Computed properties of NiPdSn (I4/mmm)

NiPdSn was derived from CuAuSn (I4/mmm) by replacing Cu by Ni, then replacing Au by Pd.

The geometry is from r2SCAN (500 eV cutoff) under symmetry constraints. Values from PBEsol and the machine-learned potential MACE-MPA-0 follow a separate relaxation.

Computing times, on virtual CPUs of a shared AMD EPYC server
Method | k-points | One run
r2SCAN | 10×10×10 | 58 s on 1 CPU
PBEsol | 10×10×10 | 50 s on 1 CPU
r2SCAN+rVV10 | 10×10×10 | 38 s on 1 CPU
MACE-MPA-0 | n/a | under 1 s on 1 CPU
One run is the wall time to compute the 6-atom cell from scratch, at fixed geometry with those k-points, plus any analysis of its bands, orbitals and charges, which differs between methods.

A machine-learned potential finds that this structure, once disturbed, distorts and gains at least 27 meV per atom. The properties listed below are for a state with no moment on Ni. The density of states is a broadened average over interpolated bands, and can be 20% or more from the value at the Fermi level itself.

The crystal is tetragonal (I4/mmm). Its primitive cell in JSON:
{"lattice_angstrom": [[-3.8954, 0.0, 0.0], [0.0, 0.0, -3.8954], [1.9477, -6.335, 1.9477]], "species": ["Ni", "Ni", "Sn", "Sn", "Pd", "Pd"], "fractional": [[0.0, 0.5, 0.0], [0.5, 0.0, 0.0], [0.643, 0.643, 0.2859], [0.357, 0.357, 0.7141], [0.8558, 0.8558, 0.7117], [0.1442, 0.1442, 0.2883]]}

Method | Formation energy (eV/atom) | Volume per atom (Å³) | Density of states at E_F (states/eV per atom) | Highest phonon at Γ (cm⁻¹)
r2SCAN | −0.235 | 16.02 | 0.64 | 220
PBEsol | −0.305 | 15.76 | 0.69 | 225
MACE-MPA-0 | −0.299 | 16.37 | n/a | 197

It has no band gap in r2SCAN, and the states at the Fermi level are mainly Ni d and Sn p. The hybrid HSE12s in a DFT program has no result, as it relaxes the crystal to another structure.

At 0 K, r2SCAN finds no imaginary vibration at the zone centre, though PBEsol finds it unstable against strain.